Relaxed structures: NiSi2

The amount of Zn in NiSi2 was varied, by putting it in place of one Ni atom in cells of 48, 24 and 12 atoms. In each cell the atoms and the lattice relaxed.

Zn substituting for Ni in NiSi2 (Fm-3m), 6.25% Zn, relaxed in PBE (VASP):
{"group": "Im-3m", "cell": {"a": 10.949}, "sites": [["Ni", "6b", 0, 0, 0.5], ["Ni", "24h", 0, 0.2524, 0.2524], ["Si", "16f", 0.1308, 0.1308, 0.1308], ["Si", "48k", 0.1243, 0.1243, 0.3757], ["Zn", "2a", 0, 0, 0]]}

Zn substituting for Ni in NiSi2 (Fm-3m), 12.5% Zn, relaxed in PBE (VASP):
{"group": "Fm-3m", "cell": {"a": 11.015}, "sites": [["Ni", "4b", 0, 0, 0.5], ["Ni", "24d", 0, 0.25, 0.25], ["Si", "32f", 0.1243, 0.1243, 0.3757], ["Si", "32f", 0.1298, 0.1298, 0.1298], ["Zn", "4a", 0, 0, 0]]}

Zn substituting for Ni in NiSi2 (Fm-3m), 25% Zn, relaxed in PBE (VASP):
{"group": "Pm-3m", "cell": {"a": 5.575}, "sites": [["Ni", "3c", 0, 0.5, 0.5], ["Si", "8g", 0.2598, 0.2598, 0.2598], ["Zn", "1a", 0, 0, 0]]}
